Relaxed structures: Si2CGe

In Si2CGe, one C atom in 8 (site 1 of 2) was replaced by B, N or As. All runs used one cell of 32 atoms, in which the atoms and the lattice relaxed.

Si2CGe (P3m1), relaxed in PBEsol (VASP):
{"group": "P3m1", "cell": {"a": 3.439, "c": 11.756}, "sites": [["C", "1a", 0, 0, 0.2702], ["C", "1b", "1/3", "2/3", 0.4772], ["Ge", "1b", "1/3", "2/3", 0.0151], ["Ge", "1c", "2/3", "1/3", 0.7237], ["Si", "1a", 0, 0, 0.1085], ["Si", "1b", "1/3", "2/3", 0.316], ["Si", "1b", "1/3", "2/3", 0.8161], ["Si", "1c", "2/3", "1/3", 0.5212]]}

Si2CGe (P3m1), relaxed in r2SCAN+rVV10 (VASP):
{"group": "P3m1", "cell": {"a": 3.46, "c": 11.731}, "sites": [["C", "1a", 0, 0, 0.2691], ["C", "1b", "1/3", "2/3", 0.4771], ["Ge", "1b", "1/3", "2/3", 0.0151], ["Ge", "1c", "2/3", "1/3", 0.7254], ["Si", "1a", 0, 0, 0.107], ["Si", "1b", "1/3", "2/3", 0.3162], ["Si", "1b", "1/3", "2/3", 0.8157], ["Si", "1c", "2/3", "1/3", 0.5225]]}

B substituting for C (site 1 of 2) in Si2CGe (P3m1), 1 in 8, relaxed in PBEsol (VASP):
{"group": "P3m1", "cell": {"a": 6.872, "c": 11.862}, "sites": [["B", "1a", 0, 0, 0.7302], ["C", "1c", "2/3", "1/3", 0.524], ["C", "3d", 0.0036, 0.5018, 0.729], ["C", "3d", 0.1687, 0.3374, 0.5216], ["Ge", "1b", "1/3", "2/3", 0.2786], ["Ge", "1c", "2/3", "1/3", 0.9815], ["Ge", "3d", 0.1676, 0.3352, 0.9877], ["Ge", "3d", 0.335, 0.1675, 0.2767], ["Si", "1a", 0, 0, 0.8962], ["Si", "1b", "1/3", "2/3", 0.4772], ["Si", "1c", "2/3", "1/3", 0.1806], ["Si", "1c", "2/3", "1/3", 0.6847], ["Si", "3d", 0.0029, 0.5015, 0.8891], ["Si", "3d", 0.1674, 0.3348, 0.6837], ["Si", "3d", 0.1679, 0.3357, 0.1847], ["Si", "3d", 0.3328, 0.1664, 0.4792]]}

B substituting for C (site 1 of 2) in Si2CGe (P3m1), 1 in 8, relaxed in r2SCAN+rVV10 (VASP):
{"group": "P3m1", "cell": {"a": 6.924, "c": 11.828}, "sites": [["B", "1a", 0, 0, 0.7314], ["C", "1c", "2/3", "1/3", 0.524], ["C", "3d", 0.0034, 0.5017, 0.7306], ["C", "3d", 0.1689, 0.3377, 0.522], ["Ge", "1b", "1/3", "2/3", 0.2761], ["Ge", "1c", "2/3", "1/3", 0.9824], ["Ge", "3d", 0.1674, 0.3349, 0.9876], ["Ge", "3d", 0.3343, 0.1671, 0.2739], ["Si", "1a", 0, 0, 0.8983], ["Si", "1b", "1/3", "2/3", 0.4751], ["Si", "1c", "2/3", "1/3", 0.1818], ["Si", "1c", "2/3", "1/3", 0.6848], ["Si", "3d", 0.0025, 0.5012, 0.8916], ["Si", "3d", 0.1671, 0.3342, 0.6841], ["Si", "3d", 0.168, 0.3359, 0.1849], ["Si", "3d", 0.3329, 0.1664, 0.4766]]}

N substituting for C (site 1 of 2) in Si2CGe (P3m1), 1 in 8, relaxed in PBEsol (VASP):
{"group": "P3m1", "cell": {"a": 6.913, "c": 11.678}, "sites": [["C", "1c", "2/3", "1/3", 0.5236], ["C", "3d", 0.0015, 0.5008, 0.7311], ["C", "3d", 0.1659, 0.3318, 0.5239], ["Ge", "1b", "1/3", "2/3", 0.2747], ["Ge", "1c", "2/3", "1/3", 0.9847], ["Ge", "3d", 0.1631, 0.3261, 0.9824], ["Ge", "3d", 0.3326, 0.1663, 0.2761], ["N", "1a", 0, 0, 0.7264], ["Si", "1a", 0, 0, 0.8813], ["Si", "1b", "1/3", "2/3", 0.4811], ["Si", "1c", "2/3", "1/3", 0.1852], ["Si", "1c", "2/3", "1/3", 0.6854], ["Si", "3d", 0.0017, 0.5009, 0.8936], ["Si", "3d", 0.1661, 0.3322, 0.1833], ["Si", "3d", 0.1729, 0.3458, 0.6853], ["Si", "3d", 0.3327, 0.1664, 0.4796]]}

N substituting for C (site 1 of 2) in Si2CGe (P3m1), 1 in 8, relaxed in r2SCAN+rVV10 (VASP):
{"group": "P3m1", "cell": {"a": 6.957, "c": 11.658}, "sites": [["C", "1c", "2/3", "1/3", 0.5237], ["C", "3d", 0.0025, 0.5012, 0.732], ["C", "3d", 0.1659, 0.3317, 0.524], ["Ge", "1b", "1/3", "2/3", 0.2725], ["Ge", "1c", "2/3", "1/3", 0.9849], ["Ge", "3d", 0.1636, 0.3272, 0.9824], ["Ge", "3d", 0.3327, 0.1664, 0.2746], ["N", "1a", 0, 0, 0.7287], ["Si", "1a", 0, 0, 0.8836], ["Si", "1b", "1/3", "2/3", 0.479], ["Si", "1c", "2/3", "1/3", 0.1856], ["Si", "1c", "2/3", "1/3", 0.685], ["Si", "3d", 0.0012, 0.5006, 0.8948], ["Si", "3d", 0.1659, 0.3318, 0.1837], ["Si", "3d", 0.1734, 0.3469, 0.6852], ["Si", "3d", 0.3324, 0.1662, 0.4784]]}

As substituting for C (site 1 of 2) in Si2CGe (P3m1), 1 in 8, relaxed in PBEsol (VASP):
{"group": "P3m1", "cell": {"a": 7.031, "c": 11.789}, "sites": [["As", "1a", 0, 0, 0.7362], ["C", "1c", "2/3", "1/3", 0.5224], ["C", "3d", 0.0048, 0.5024, 0.7274], ["C", "3d", 0.1647, 0.3293, 0.5175], ["Ge", "1b", "1/3", "2/3", 0.2846], ["Ge", "1c", "2/3", "1/3", 0.9791], ["Ge", "3d", 0.1764, 0.3528, 0.9896], ["Ge", "3d", 0.3337, 0.1668, 0.2714], ["Si", "1a", 0, 0, 0.9323], ["Si", "1b", "1/3", "2/3", 0.4843], ["Si", "1c", "2/3", "1/3", 0.1816], ["Si", "1c", "2/3", "1/3", 0.6834], ["Si", "3d", 0.1719, 0.3437, 0.1884], ["Si", "3d", 0.1925, 0.3851, 0.675], ["Si", "3d", 0.3287, 0.1644, 0.4759], ["Si", "3d", 0.5003, 0.0006, 0.8894]]}

As substituting for C (site 1 of 2) in Si2CGe (P3m1), 1 in 8, relaxed in r2SCAN+rVV10 (VASP):
{"group": "P3m1", "cell": {"a": 7.063, "c": 11.778}, "sites": [["As", "1a", 0, 0, 0.736], ["C", "1c", "2/3", "1/3", 0.5228], ["C", "3d", 0.0063, 0.5031, 0.7287], ["C", "3d", 0.1638, 0.3276, 0.5176], ["Ge", "1b", "1/3", "2/3", 0.2839], ["Ge", "1c", "2/3", "1/3", 0.979], ["Ge", "3d", 0.1753, 0.3506, 0.9899], ["Ge", "3d", 0.3339, 0.1669, 0.2701], ["Si", "1a", 0, 0, 0.9311], ["Si", "1b", "1/3", "2/3", 0.4849], ["Si", "1c", "2/3", "1/3", 0.1816], ["Si", "1c", "2/3", "1/3", 0.6831], ["Si", "3d", 0.0004, 0.5002, 0.891], ["Si", "3d", 0.1716, 0.3433, 0.1889], ["Si", "3d", 0.1932, 0.3864, 0.6745], ["Si", "3d", 0.3269, 0.1634, 0.4744]]}
